Orthorhombic FeCu4Se2S2 from first principles

FeCu4Se2S2 was built from FeCu4S4 (I-42m) by replacing 50% of the S by Se in an ordered pattern.

How was it computed?
r2SCAN: meta-GGA DFT (VASP), gave the structure
PBEsol: plane-wave DFT (GPAW), relaxed for itself
MACE-MPA-0: machine-learned potential, relaxed for itself

Computing times, on virtual CPUs of a shared AMD EPYC server
Method | k-points | One run
r2SCAN (VASP) | 8×8×8 | not given
r2SCAN (GPAW) | 8×8×8 | 19 min on 8 CPUs
PBEsol (GPAW) | 8×8×8 | 4.5 min on 8 CPUs
rMS-RPBEl (VASP) | 8×8×8 | not given
HSE06 (VASP) | 4×4×4 | not given
MACE-MPA-0 | n/a | under 1 s on 1 CPU
PBEsol+DMFT (w2dynamics) | 6×6×6 | not given
One run is the wall time to compute the 9-atom cell from scratch, at fixed geometry with those k-points, plus any analysis of its bands, orbitals and charges, which differs between methods. DMFT's k-points and times are for primitive cells, which can have fewer atoms, and one run covers its bands and all the iterations of its loop.

r2SCAN tends to overstate a metal's moments. The formation energy's elemental references include the S8 molecule. The density of states is a broadened average over interpolated bands, and can be 20% or more from the value at the Fermi level itself. The spins were started parallel, and another order may lie lower.

What does the calculation predict?
Property | r2SCAN | PBEsol | MACE-MPA-0
Formation energy (eV/atom) | −0.333 | −0.227 | −0.221
Spin moment per atom (μB) | 0.44 | 0.44 | n/a
Volume per atom (Å³) | 17.87 | 17.41 | 18.30
Bulk modulus (GPa) | n/a | n/a | 60
Density of states within 0.4 eV of E_F (states/eV per atom) | 0.35 | 0.42 | n/a

It has no band gap in r2SCAN. Dynamical mean-field theory (PBEsol+DMFT in w2dynamics; U = 9.4 eV and J = 0.98 eV on Cu d; U = 6.6 eV and J = 0.82 eV on Fe d; a static U of 3 eV on S p and 3 eV on Se p) describes the paramagnet at 600 K. Such results depend on U and J, and some true Mott insulators stay metals. The paramagnet is a bad metal, in which d electrons of Fe scatter too strongly to form quasiparticles, so it has no mass enhancement. It has unscreened d moments of up to 2.8 μB.

What is known of its stability?
At 0 K, MACE-MPA-0 finds no imaginary vibration in a supercell of 72 atoms. Its r2SCAN energy of mixing from FeCu4S4 and FeCu4Se4 in the I-42m structure is +4 meV/atom.

Where are the atoms?
The crystal is orthorhombic, Fmm2 (No. 42), with a = 7.612 Å, b = 7.754 Å, c = 10.899 Å. Its sites are S 8d (0.253, 0, 0.3761); Se 8c (0, 0.251, 0.1266); Fe 4a (0, 0, 0.9993); Cu 8b (1/4, 1/4, 0.4890), 4a (0, 0, 0.7594), 4a (0, 0, 0.2580).